Relaxed structures: V2MoS2Se4

In V2MoS2Se4, every V atom was replaced by Ti, Cr, Mn or Ni. Each began in the structure of V2MoS2Se4, and the atoms and the lattice relaxed within its symmetry.

V2MoS2Se4 (P3m1), spin-polarized, unstable to distortion according to a learned potential, relaxed in rVV10 (VASP):
{"group": "P3m1", "cell": {"a": 3.316, "c": 19.557}, "sites": [["Mo", "1a", 0, 0, 0.6527], ["S", "1b", "1/3", "2/3", 0.5735], ["S", "1b", "1/3", "2/3", 0.7317], ["Se", "1a", 0, 0, 0.2472], ["Se", "1a", 0, 0, 0.4136], ["Se", "1b", "1/3", "2/3", 0.0821], ["Se", "1b", "1/3", "2/3", 0.9155], ["V", "1a", 0, 0, 0.9988], ["V", "1b", "1/3", "2/3", 0.3304]]}

V2MoS2Se4 (P3m1), spin-polarized, unstable to distortion according to a learned potential, relaxed in LDA (GPAW) (doubtful):
{"group": "P3m1", "cell": {"a": 3.189, "c": 18.978}, "sites": [["Mo", "1a", 0, 0, 0.6486], ["S", "1b", "1/3", "2/3", 0.568], ["S", "1b", "1/3", "2/3", 0.729], ["Se", "1a", 0, 0, 0.2458], ["Se", "1a", 0, 0, 0.4134], ["Se", "1b", "1/3", "2/3", 0.0875], ["Se", "1b", "1/3", "2/3", 0.9197], ["V", "1a", 0, 0, 0.004], ["V", "1b", "1/3", "2/3", 0.3296]]}

Ti2MoS2Se4 (P3m1), relaxed in r2SCAN+rVV10 (VASP):
{"group": "P3m1", "cell": {"a": 3.368, "c": 19.629}, "sites": [["Mo", "1a", 0, 0, 0.6517], ["S", "1b", "1/3", "2/3", 0.5753], ["S", "1b", "1/3", "2/3", 0.728], ["Se", "1a", 0, 0, 0.2484], ["Se", "1a", 0, 0, 0.4148], ["Se", "1b", "1/3", "2/3", 0.0818], ["Se", "1b", "1/3", "2/3", 0.9154], ["Ti", "1a", 0, 0, 0.9986], ["Ti", "1b", "1/3", "2/3", 0.3316]]}

Ti2MoS2Se4 (P3m1), relaxed in rVV10 (VASP):
{"group": "P3m1", "cell": {"a": 3.41, "c": 19.528}, "sites": [["Mo", "1a", 0, 0, 0.6532], ["S", "1b", "1/3", "2/3", 0.5753], ["S", "1b", "1/3", "2/3", 0.731], ["Se", "1a", 0, 0, 0.2467], ["Se", "1a", 0, 0, 0.4167], ["Se", "1b", "1/3", "2/3", 0.0821], ["Se", "1b", "1/3", "2/3", 0.912], ["Ti", "1a", 0, 0, 0.9969], ["Ti", "1b", "1/3", "2/3", 0.3316]]}

Cr2MoS2Se4 (P3m1), relaxed in r2SCAN+rVV10 (VASP):
{"group": "P3m1", "cell": {"a": 3.189, "c": 19.627}, "sites": [["Cr", "1a", 0, 0, 0.0016], ["Cr", "1b", "1/3", "2/3", 0.3293], ["Mo", "1a", 0, 0, 0.651], ["S", "1b", "1/3", "2/3", 0.572], ["S", "1b", "1/3", "2/3", 0.7301], ["Se", "1a", 0, 0, 0.2499], ["Se", "1a", 0, 0, 0.4086], ["Se", "1b", "1/3", "2/3", 0.0809], ["Se", "1b", "1/3", "2/3", 0.9222]]}

Mn2MoS2Se4 (P3m1), spin-polarized, relaxed in rVV10 (VASP):
{"group": "P3m1", "cell": {"a": 3.266, "c": 19.264}, "sites": [["Mn", "1a", 0, 0, 0.0016], ["Mn", "1b", "1/3", "2/3", 0.3279], ["Mo", "1a", 0, 0, 0.6525], ["S", "1b", "1/3", "2/3", 0.5713], ["S", "1b", "1/3", "2/3", 0.7336], ["Se", "1a", 0, 0, 0.2475], ["Se", "1a", 0, 0, 0.4078], ["Se", "1b", "1/3", "2/3", 0.0819], ["Se", "1b", "1/3", "2/3", 0.9214]]}

Ni2MoS2Se4 (P3m1), relaxed in rVV10 (VASP):
{"group": "P3m1", "cell": {"a": 3.332, "c": 18.502}, "sites": [["Mo", "1a", 0, 0, 0.6538], ["Ni", "1a", 0, 0, 0.0083], ["Ni", "1b", "1/3", "2/3", 0.3201], ["S", "1b", "1/3", "2/3", 0.5703], ["S", "1b", "1/3", "2/3", 0.7372], ["Se", "1a", 0, 0, 0.2409], ["Se", "1a", 0, 0, 0.4015], ["Se", "1b", "1/3", "2/3", 0.0871], ["Se", "1b", "1/3", "2/3", 0.9262]]}

Ni2MoS2Se4 (P3m1), relaxed in LDA (GPAW):
{"group": "P3m1", "cell": {"a": 3.218, "c": 17.813}, "sites": [["Mo", "1a", 0, 0, 0.6503], ["Ni", "1a", 0, 0, 0.0136], ["Ni", "1b", "1/3", "2/3", 0.3184], ["S", "1b", "1/3", "2/3", 0.5649], ["S", "1b", "1/3", "2/3", 0.7355], ["Se", "1a", 0, 0, 0.2386], ["Se", "1a", 0, 0, 0.4001], ["Se", "1b", "1/3", "2/3", 0.093], ["Se", "1b", "1/3", "2/3", 0.9313]]}

Ni2MoS2Se4 (P3m1), held on the lattice of V2MoS2Se4, relaxed in r2SCAN+rVV10 (VASP):
{"group": "P3m1", "cell": {"a": 3.272, "c": 19.667}, "sites": [["Mo", "1a", 0, 0, 0.6441], ["Ni", "1a", 0, 0, 0.0204], ["Ni", "1b", "1/3", "2/3", 0.3175], ["S", "1b", "1/3", "2/3", 0.5663], ["S", "1b", "1/3", "2/3", 0.7218], ["Se", "1a", 0, 0, 0.2448], ["Se", "1a", 0, 0, 0.3919], ["Se", "1b", "1/3", "2/3", 0.093], ["Se", "1b", "1/3", "2/3", 0.9457]]}

Ni2MoS2Se4 (P3m1), held on the lattice of V2MoS2Se4, relaxed in rVV10 (VASP):
{"group": "P3m1", "cell": {"a": 3.316, "c": 19.555}, "sites": [["Mo", "1a", 0, 0, 0.6537], ["Ni", "1a", 0, 0, 0.0107], ["Ni", "1b", "1/3", "2/3", 0.3176], ["S", "1b", "1/3", "2/3", 0.5743], ["S", "1b", "1/3", "2/3", 0.733], ["Se", "1a", 0, 0, 0.2418], ["Se", "1a", 0, 0, 0.3965], ["Se", "1b", "1/3", "2/3", 0.0863], ["Se", "1b", "1/3", "2/3", 0.9316]]}
